Crystal record: BiMoN2 (R-3m)

BiMoN2 was derived from ScMoN2 (R-3m) by replacing Sc by In, then replacing In by Bi.

VASP relaxed the cell in PBEsol, with PBE PAW potentials (N, Mo_sv, Bi_d), a 520 eV cutoff, Gaussian smearing of 0.1 eV. That geometry also served for the hybrid HSE06 (VASP). A copy was also relaxed with the machine-learned potential MACE-MPA-0 and r2SCAN (VASP).

Computing times, on virtual CPUs of a shared Intel Xeon server
Method | k-points | One run
PBEsol (VASP) | 15×15×15 | not given
r2SCAN (VASP) | 15×15×15 | not given
mBEEF (VASP) | 15×15×15 | not given
HSE06 (VASP) | 12×12×12 | not given
RPA@r2SCAN (VASP) | n/a | not given
MACE-MPA-0 | n/a | under 1 s on 1 CPU
PBEsol+DMFT (w2dynamics) | 16×16×16 | 11 min on 8 CPUs
One run is the wall time to compute the 4-atom cell from scratch, at fixed geometry with those k-points, plus any analysis of its bands, orbitals and charges, which differs between methods. HSE06 (VASP) takes its exact exchange from every second k-point along each axis. The RPA's time for a cell covers about twenty starts of its program, on the primitive cell and several k-meshes, which count as one run. DMFT's k-points and times are for primitive cells, which can have fewer atoms, and one run covers its bands and all the iterations of its loop.

A machine-learned potential finds that this structure, once disturbed, distorts and gains at least 227 meV per atom. The Fermi velocity is from interpolated bands, which at times puts it 10 to 20% too low. HSE06 tends to make a metal's bands too wide and its moments too large, so a GGA is often nearer to measurement. The density of states is a broadened average over interpolated bands, and can be 20% or more from the value at the Fermi level itself.

The crystal is trigonal (R-3m). Its primitive cell in extended XYZ format, in Å:
4
Lattice="1.5196 2.6319 0 -1.5196 2.6319 0 0 -1.7546 6.7031" pbc="T T T"
N 0 0 4.499
N 0 3.509 2.204
Bi 0 0 0
Mo 0 1.755 3.352

Method | Formation energy (eV/atom) | Volume per atom (Å³) | Density of states at E_F (states/eV per atom) | Mean Fermi velocity (10⁵ m/s)
PBEsol | 0.150 | 13.40 | 0.76 | 3.7
HSE06 | n/a | n/a | 0.52 | 5.4
MACE-MPA-0 | 0.441 | 13.30 | n/a | n/a
r2SCAN | 0.253 | 13.92 | 0.79 | 3.8

It has no band gap in PBEsol. It has none in HSE06 either. Dynamical mean-field theory (PBEsol+DMFT in w2dynamics; U = 3.7 eV and J = 0.53 eV on Mo d; a static U of 6 eV on N p) describes the paramagnet at 600 K. Such results depend on U and J, and some true Mott insulators stay metals. The paramagnet is a Fermi liquid. It has a mass enhancement of 1.1 and no large unscreened d moment.

At 0 K, MACE-MPA-0 finds it unstable against strain. In PBEsol it is unstable against its elements. The RPA's numerical error is about 5 meV per atom in a crystal with a clear gap and 15 in one without, or at times three times that, so it doesn't resolve smaller differences. In RPA@r2SCAN (VASP), at the PBEsol geometry and so with some strain energy, this crystal's formation energy from the elements is 0.370 eV/atom.